Relaxed structures: Mn3AuZn2

In Mn3AuZn2, every Au atom was replaced by Ag or Cd. Each began in the structure of Mn3AuZn2, and the atoms and the lattice relaxed within its symmetry.

Mn3AuZn2 (Cmmm), spin-polarized, relaxed in r2SCAN (VASP):
{"group": "Cmmm", "cell": {"a": 3.957, "b": 12.067, "c": 3.776}, "sites": [["Au", "2c", 0, 0.5, 0.5], ["Mn", "2a", 0, 0, 0], ["Mn", "4i", 0, 0.3305, 0], ["Zn", "4j", 0, 0.1676, 0.5]]}

Mn3AgZn2 (Cmmm), spin-polarized, relaxed in r2SCAN (VASP):
{"group": "Cmmm", "cell": {"a": 3.954, "b": 12.015, "c": 3.814}, "sites": [["Ag", "2c", 0, 0.5, 0.5], ["Mn", "2a", 0, 0, 0], ["Mn", "4i", 0, 0.3298, 0], ["Zn", "4j", 0, 0.1681, 0.5]]}

Mn3CdZn2 (Cmmm), spin-polarized, relaxed in r2SCAN (VASP) (doubtful):
{"group": "Cmmm", "cell": {"a": 4.023, "b": 12.011, "c": 3.875}, "sites": [["Cd", "2c", 0, 0.5, 0.5], ["Mn", "2a", 0, 0, 0], ["Mn", "4i", 0, 0.3282, 0], ["Zn", "4j", 0, 0.1714, 0.5]]}
